Relaxed structures: MgVO2

A uniaxial stress strained MgVO2 along [100]. Positive strain is tensile. Indices refer to the conventional cell of the ordered crystal (C2/m). On the cubic axes of the simpler crystal in which Mg and V aren't told apart, [100] is of the type <211>. The atoms and the rest of the lattice relaxed, so that the only stress is the imposed one.

MgVO2 (C2/m), spin-polarized, relaxed in HSE06 (our DFT code):
{"group": "C2/m", "cell": {"a": 5.099, "b": 3.024, "c": 5.271, "beta": 109.21}, "sites": [["Mg", "2a", 0, 0, 0], ["O", "4i", 0.2487, 0.5, 0.2384], ["V", "2d", 0, 0.5, 0.5]]}

MgVO2 (C2/m), -1% uniaxial strain along [100], spin-polarized, relaxed in HSE06 (our DFT code):
{"group": "C2/m", "cell": {"a": 5.047, "b": 3.029, "c": 5.281, "beta": 109.1}, "sites": [["Mg", "2a", 0, 0, 0], ["O", "4i", 0.249, 0.5, 0.2382], ["V", "2d", 0, 0.5, 0.5]]}

MgVO2 (C2/m), -1% uniaxial strain along [100], spin-polarized, relaxed in PBEsol (VASP):
{"group": "C2/m", "cell": {"a": 4.886, "b": 3.004, "c": 5.322, "beta": 108.96}, "sites": [["Mg", "2a", 0, 0, 0], ["O", "4i", 0.2493, 0.5, 0.2379], ["V", "2d", 0, 0.5, 0.5]]}

MgVO2 (C2/m), -1% uniaxial strain along [100], spin-polarized, relaxed in r2SCAN (our DFT code):
{"group": "C2/m", "cell": {"a": 5.017, "b": 3.027, "c": 5.3, "beta": 109.06}, "sites": [["Mg", "2a", 0, 0, 0], ["O", "4i", 0.2489, 0.5, 0.2373], ["V", "2d", 0, 0.5, 0.5]]}

MgVO2 (C2/m), -1% uniaxial strain along [100], spin-polarized, relaxed in LC-ωPBE (our DFT code):
{"group": "C2/m", "cell": {"a": 5.068, "b": 3.031, "c": 5.276, "beta": 109.16}, "sites": [["Mg", "2a", 0, 0, 0], ["O", "4i", 0.249, 0.5, 0.2387], ["V", "2d", 0, 0.5, 0.5]]}

MgVO2 (C2/m), +1% uniaxial strain along [100], spin-polarized, relaxed in HSE06 (our DFT code):
{"group": "C2/m", "cell": {"a": 5.15, "b": 3.019, "c": 5.261, "beta": 109.35}, "sites": [["Mg", "2a", 0, 0, 0], ["O", "4i", 0.2482, 0.5, 0.2386], ["V", "2d", 0, 0.5, 0.5]]}

MgVO2 (C2/m), +1% uniaxial strain along [100], spin-polarized, relaxed in PBEsol (VASP):
{"group": "C2/m", "cell": {"a": 4.985, "b": 2.999, "c": 5.294, "beta": 109.13}, "sites": [["Mg", "2a", 0, 0, 0], ["O", "4i", 0.2492, 0.5, 0.2382], ["V", "2d", 0, 0.5, 0.5]]}

MgVO2 (C2/m), +1% uniaxial strain along [100], spin-polarized, relaxed in r2SCAN (our DFT code):
{"group": "C2/m", "cell": {"a": 5.119, "b": 3.019, "c": 5.278, "beta": 109.29}, "sites": [["Mg", "2a", 0, 0, 0], ["O", "4i", 0.2482, 0.5, 0.2376], ["V", "2d", 0, 0.5, 0.5]]}

MgVO2 (C2/m), +1% uniaxial strain along [100], spin-polarized, relaxed in LC-ωPBE (our DFT code):
{"group": "C2/m", "cell": {"a": 5.17, "b": 3.021, "c": 5.256, "beta": 109.42}, "sites": [["Mg", "2a", 0, 0, 0], ["O", "4i", 0.2481, 0.5, 0.2391], ["V", "2d", 0, 0.5, 0.5]]}

MgVO2 (C2/m), +2% uniaxial strain along [100], spin-polarized, relaxed in HSE06 (our DFT code):
{"group": "C2/m", "cell": {"a": 5.201, "b": 3.015, "c": 5.253, "beta": 109.52}, "sites": [["Mg", "2a", 0, 0, 0], ["O", "4i", 0.2477, 0.5, 0.2388], ["V", "2d", 0, 0.5, 0.5]]}

MgVO2 (C2/m), +2% uniaxial strain along [100], spin-polarized, relaxed in PBEsol (VASP):
{"group": "C2/m", "cell": {"a": 5.034, "b": 2.997, "c": 5.28, "beta": 109.23}, "sites": [["Mg", "2a", 0, 0, 0], ["O", "4i", 0.2491, 0.5, 0.2384], ["V", "2d", 0, 0.5, 0.5]]}

MgVO2 (C2/m), +2% uniaxial strain along [100], spin-polarized, relaxed in r2SCAN (our DFT code):
{"group": "C2/m", "cell": {"a": 5.169, "b": 3.015, "c": 5.268, "beta": 109.43}, "sites": [["Mg", "2a", 0, 0, 0], ["O", "4i", 0.2478, 0.5, 0.2379], ["V", "2d", 0, 0.5, 0.5]]}

MgVO2 (C2/m), +2% uniaxial strain along [100], spin-polarized, relaxed in LC-ωPBE (our DFT code):
{"group": "C2/m", "cell": {"a": 5.221, "b": 3.016, "c": 5.248, "beta": 109.59}, "sites": [["Mg", "2a", 0, 0, 0], ["O", "4i", 0.2475, 0.5, 0.2393], ["V", "2d", 0, 0.5, 0.5]]}

MgVO2 (C2/m), +2% uniaxial strain along [100], other dimensions held, spin-polarized, relaxed in HSE06 (our DFT code):
{"group": "C2/m", "cell": {"a": 5.201, "b": 3.024, "c": 5.282, "beta": 109.58}, "sites": [["Mg", "2a", 0, 0, 0], ["O", "4i", 0.2478, 0.5, 0.2389], ["V", "2d", 0, 0.5, 0.5]]}

MgVO2 (C2/m), +2% uniaxial strain along [100], other dimensions held, spin-polarized, relaxed in PBEsol (VASP):
{"group": "C2/m", "cell": {"a": 5.034, "b": 3.002, "c": 5.319, "beta": 109.39}, "sites": [["Mg", "2a", 0, 0, 0], ["O", "4i", 0.249, 0.5, 0.2385], ["V", "2d", 0, 0.5, 0.5]]}

MgVO2 (C2/m), +2% uniaxial strain along [100], other dimensions held, spin-polarized, relaxed in r2SCAN (our DFT code):
{"group": "C2/m", "cell": {"a": 5.169, "b": 3.023, "c": 5.301, "beta": 109.53}, "sites": [["Mg", "2a", 0, 0, 0], ["O", "4i", 0.2479, 0.5, 0.2379], ["V", "2d", 0, 0.5, 0.5]]}

MgVO2 (C2/m), +2% uniaxial strain along [100], other dimensions held, spin-polarized, relaxed in LC-ωPBE (our DFT code):
{"group": "C2/m", "cell": {"a": 5.221, "b": 3.026, "c": 5.278, "beta": 109.65}, "sites": [["Mg", "2a", 0, 0, 0], ["O", "4i", 0.2476, 0.5, 0.2394], ["V", "2d", 0, 0.5, 0.5]]}
